Crystal record: VW8 (I4/mmm)

The starting structure is a calculated one from the Open Quantum Materials Database.

r2SCAN: meta-GGA DFT (VASP), gave the structure
SevenNet-0: machine-learned potential, relaxed for itself

Computing times, on virtual CPUs of a shared AMD EPYC server
Method | k-points | One run
r2SCAN (VASP) | 11×11×11 | not given
SevenNet-0 | n/a | under 1 s on 1 CPU
PBEsol+DMFT (w2dynamics) | 12×12×12 | 22 min on 8 CPUs
One run is the wall time to compute the 9-atom cell from scratch, at fixed geometry with those k-points, plus any analysis of its bands, orbitals and charges, which differs between methods. DMFT's k-points and times are for primitive cells, which can have fewer atoms, and one run covers its bands and all the iterations of its loop.

The density of states is a broadened average over interpolated bands, and can be 20% or more from the value at the Fermi level itself.

{"space_group": "I4/mmm (No. 139)", "abc_angstrom": [9.458, 9.458, 3.153], "angles": [90, 90, 90], "sites": [["V", "2a", 0, 0, 0], ["W", "8h", 0.3348, 0.3348, 0], ["W", "8i", 0, 0.332, 0]]}

Property | r2SCAN | SevenNet-0
Formation energy (eV/atom) | −0.048 | −0.077
Volume per atom (Å³) | 15.67 | 15.96
Bulk modulus (GPa) | n/a | 301
Density of states at E_F (states/eV per atom) | 0.37 | n/a

It has no band gap in r2SCAN, and the states at the Fermi level are mainly W d. Dynamical mean-field theory (PBEsol+DMFT in w2dynamics; U = 4.9 eV and J = 0.64 eV on V d) describes the paramagnet at 600 K. Such results depend on U and J. The paramagnet is a Fermi liquid. It has a mass enhancement of 1.0 and no large unscreened d moment.

At 0 K, SevenNet-0 finds no imaginary vibration in a supercell of 18 atoms.